Computed properties of Zr4S5Se3 (Pm)

This crystal was derived from Pt4S5Se3 (Pm; itself made from PtS2 by substitution) by replacing Pt by Zr.

Structure relaxed by PBE+D3(BJ) in a DFT program. Also run on that structure: r2SCAN.

Computing times, on virtual CPUs of a shared Intel Xeon (Granite Rapids) server
Method | k-points | One run
PBE+D3(BJ) | 5×8×3 | 3.7 min on 2 CPUs
r2SCAN | 5×8×3 | 3.8 min on 1 CPU
One run is the wall time to compute the 12-atom cell from scratch, at fixed geometry with those k-points, plus any analysis of its bands, orbitals and charges, which differs between methods.

The cell's proportions changed by 23% as it relaxed. The formation energy's elemental references include the S8 molecule.

The crystal is monoclinic, Pm (No. 6), with a = 6.357 Å, b = 3.675 Å, c = 11.752 Å, β = 90.3°. Its sites are S 1b (0.169, 1/2, 0.8721), 1b (0.162, 1/2, 0.3777), 1a (0.332, 0, 0.6255), 1a (0.669, 0, 0.8746), 1a (0.337, 0, 0.1196); Se 1b (0.832, 1/2, 0.6388), 1b (0.839, 1/2, 0.1340), 1a (0.662, 0, 0.3644); Zr 1a (0.006, 0, 0.9936), 1a (0.002, 0, 0.4992), 1b (0.500, 1/2, 0.9964), 1b (0.492, 1/2, 0.5041).

Property | PBE+D3(BJ) | r2SCAN
Band gap (eV) | 0.39 | 0.68
Formation energy (eV/atom) | −1.551 | n/a
Volume per atom (Å³) | 22.88 | n/a
Harmonic-mean electron mass (m_e) | 0.581 | n/a
Harmonic-mean hole mass (m_e) | 0.38 | n/a

In PBE+D3(BJ) the gap is indirect; the valence edge is mainly Se p and S p; the conduction edge is mainly Zr d.